Relaxed structures: Nb3Sn

In Nb3Sn, a fraction x of the Sn atoms was replaced by Pb. Every composition used one cell of 8 atoms with 2 of these sites, and the atoms and the lattice relaxed.

Nb6SnPb (Pm-3), relaxed in LDA (GPAW):
{"group": "Pm-3", "cell": {"a": 5.234}, "sites": [["Nb", "6f", 0, 0.5, 0.2553], ["Pb", "1a", 0, 0, 0], ["Sn", "1b", 0.5, 0.5, 0.5]]}

Nb6SnPb (Pm-3), relaxed in r2SCAN+rVV10 (VASP):
{"group": "Pm-3", "cell": {"a": 5.313}, "sites": [["Nb", "6f", 0, 0.5, 0.2548], ["Pb", "1a", 0, 0, 0], ["Sn", "1b", 0.5, 0.5, 0.5]]}

Nb3Pb (Pm-3n), relaxed in LDA (GPAW):
{"group": "Pm-3n", "cell": {"a": 5.257}, "sites": [["Nb", "6c", 0, 0.5, 0.25], ["Pb", "2a", 0, 0, 0]]}
